Computed properties of HfNbVMoO6 (R3)

This crystal was modelled from HfV2MoO6 (P1) by replacing 50% of the V by Nb in an ordered pattern. Under r2SCAN, the cell relaxed in another spin state than its last run found. The relaxed state has a net moment of 2.0 μB per cell, against 5.0, and lies 0.585 eV per cell lower. The last r2SCAN run on this cell left a force of 0.41 eV/Å and a stress of 2.5 GPa, so it isn't at rest in the electronic state that this run found.

VASP relaxed the cell in r2SCAN, with PBE PAW potentials (O, V_sv, Nb_sv, Mo_sv, Hf_pv), a 520 eV cutoff, Gaussian smearing of 0.1 eV. That geometry also served for the hybrid HSE06 (VASP) and SCAN+rVV10 (VASP). A copy was also relaxed with the machine-learned potential SevenNet-0.

Computing times, on virtual CPUs of a shared Intel Xeon server
Method | k-points | One run
r2SCAN (VASP) | 8×8×8 | 6.7 min on 16 CPUs
SCAN+rVV10 (VASP) | 8×8×8 | 7.8 min on 8 CPUs
HSE06 (VASP) | 4×4×4 | 55 min on 16 CPUs
SevenNet-0 | n/a | under 1 s on 1 CPU
One run is the wall time to compute the 10-atom cell from scratch, at fixed geometry with those k-points, plus any analysis of its bands, orbitals and charges, which differs between methods.

r2SCAN tends to overstate a metal's moments. SCAN+rVV10 is the meta-GGA SCAN with nonlocal correlation for dispersion forces. The density of states is a broadened average over interpolated bands, and can be 20% or more from the value at the Fermi level itself. The spins were started parallel, and another order may lie lower. A review of the runs doubts the formation energy from r2SCAN (VASP), as the run may have ended in a false, metastable or unconverged electronic or spin state.

Trigonal, R3 (No. 146, hexagonal axes), with a = 5.331 Å, c = 14.170 Å
O 9b (0.0054, 0.3408, 0.2697), 9b (0.3076, 0.3066, 0.1023)
Nb 3a (0, 0, 0.6967)
V 3a (0, 0, 0.1984)
Mo 3a (0, 0, 0.5127)
Hf 3a (0, 0, 0.0028)

At 0 K, SevenNet-0 finds no imaginary vibration in a supercell of 80 atoms.

Property | Method and value
Formation energy (eV/atom) | r2SCAN gives −2.547
Spin moment per atom (μB) | r2SCAN gives 0.50, HSE06 gives 0.40, SCAN+rVV10 gives 0.31
Volume per atom (Å³) | r2SCAN gives 11.63, SevenNet-0 gives 12.17
Bulk modulus (GPa) | SevenNet-0 gives 136
Density of states within 0.4 eV of E_F (states/eV per atom) | r2SCAN gives 0.51, SCAN+rVV10 gives 0.64

It has no band gap in r2SCAN. With 10×10×10 k-points in place of 8×8×8, r2SCAN converged to another spin state. PBEsol+DMFT in the program w2dynamics has no result, as it moved more charge than its fixed density allows.